Computed properties of W4Mo3N7 (P3m1)

This crystal was modelled from W4Mo3N7 (P-6m2; itself made from WN by substitution) by rearranging the Mo and W atoms into a pattern of space group P3m1.

r2SCAN: meta-GGA DFT (VASP), gave the structure
PBEsol: plane-wave DFT (VASP), relaxed for itself
PET-OMat-S: machine-learned potential, relaxed for itself

Computing times, on virtual CPUs of a shared server
Method | k-points | One run
r2SCAN (VASP) | 13×13×2 | not given
r2SCAN (GPAW) | 13×13×2 | 9.3 min on 8 CPUs
PBEsol (VASP) | 13×13×2 | not given
revTPSS (VASP) | 13×13×2 | not given
PET-OMat-S | n/a | under 1 s on 1 CPU
One run is the wall time to compute the 14-atom cell from scratch, at fixed geometry with those k-points, plus any analysis of its bands, orbitals and charges, which differs between methods.

The density of states is a broadened average over interpolated bands, and can be 20% or more from the value at the Fermi level itself. The k-mesh alone can make changes of about 3% in the density of states, so its trend here is hardly resolved.

The crystal is trigonal (P3m1). Its primitive cell in fractional coordinates:
a, b, c = 2.863, 2.863, 20.143 Å; α, β, γ = 90°, 90°, 120°
N 0.6667 0.3333 0.638
N 0.6667 0.3333 0.7874
N 0.6667 0.3333 0.9243
N 0.6667 0.3333 0.0685
N 0.6667 0.3333 0.2141
N 0.6667 0.3333 0.3542
N 0.6667 0.3333 0.4976
Mo 0 0 0.7124
Mo 0 0 0.9985
Mo 0 0 0.1395
W 0 0 0.2825
W 0 0 0.8556
W 0 0 0.426
W 0 0 0.5696

At 0 K, PET-OMat-S finds no imaginary vibration in a supercell of 56 atoms. In r2SCAN another ordering, of space group P-6m2, lies 7 meV/atom lower.

Method | Formation energy (eV/atom) | Volume per atom (Å³) | Bulk modulus (GPa) | Density of states within 0.4 eV of E_F (states/eV per atom)
r2SCAN | −0.294 | 10.21 | n/a | 0.53
PBEsol | −0.410 | 10.04 | n/a | 0.53
PET-OMat-S | −0.298 | 10.29 | 352 | n/a

It has no band gap in r2SCAN, and the states at the Fermi level are mainly Mo d and W d.